Relaxed structures: In6TeSSe4

Sheets with different numbers of layers were taken from layered In6TeSSe4, stacked as in the bulk. Each sheet stands free in vacuum, and its atoms and in-plane lattice relaxed.

In6TeSSe4 (Cm), relaxed in PBE+D3(BJ) (GPAW):
{"group": "Cm", "cell": {"a": 16.856, "b": 4.052, "c": 12.557, "beta": 124.11}, "sites": [["In", "2a", 0.0006, 0, 0.9998], ["In", "2a", 0.0125, 0.5, 0.3627], ["In", "2a", 0.1626, 0.5, 0.3298], ["In", "2a", 0.1915, 0, 0.7146], ["In", "2a", 0.3355, 0, 0.6712], ["In", "2a", 0.3499, 0.5, 0.033], ["S", "2a", 0.238, 0, 0.9451], ["Se", "2a", 0.0163, 0.5, 0.8752], ["Se", "2a", 0.1797, 0, 0.2065], ["Se", "2a", 0.3415, 0.5, 0.5382], ["Se", "2a", 0.3887, 0.5, 0.2681], ["Te", "2a", 0.0525, 0.5, 0.6136]]}

A sheet of In6TeSSe4 (Cm), 1 layer, relaxed in PBE+D3(BJ) (GPAW):
12
Lattice="10.6419 -0.0039 0 -0.7667 3.9701 0 0 0 18.5804" pbc="T T F"
Se 9.121 1.761 6.495
Se 2.303 0.445 6.555
Se 5.31 3.085 6.567
In 6.859 1.325 7.825
In 9.867 3.965 7.789
In 3.032 2.645 7.869
In 6.935 1.339 10.606
In 9.85 3.961 10.574
In 2.999 2.638 10.659
S 9.179 1.773 11.71
Se 2.21 0.427 11.917
Te 5.367 3.095 12.151

A sheet of In6TeSSe4 (Cm), 2 layers, relaxed in PBE+D3(BJ) (GPAW):
24
Lattice="10.6562 -0.0037 0 -0.7677 3.975 0 0 0 26.9702" pbc="T T F"
Se 2.285 0.441 6.545
Se 9.146 1.766 6.496
Se 5.309 3.087 6.56
In 6.873 1.327 7.8
In 3.019 2.645 7.847
In 9.874 3.969 7.807
In 6.962 1.344 10.575
In 2.978 2.637 10.633
In 9.855 3.965 10.6
S 9.183 1.773 11.734
Se 2.217 0.428 11.913
Te 5.363 3.097 12.077
Se 0.838 2.224 14.94
Se 7.675 3.544 14.895
Se 4.608 0.89 15.002
In 9.19 1.775 16.18
In 5.414 3.107 16.234
In 2.311 0.446 16.268
In 9.166 1.77 18.968
In 5.484 3.121 19.012
In 2.291 0.442 19.058
S 7.731 3.555 20.107
Se 0.741 2.205 20.319
Te 4.667 0.901 20.54
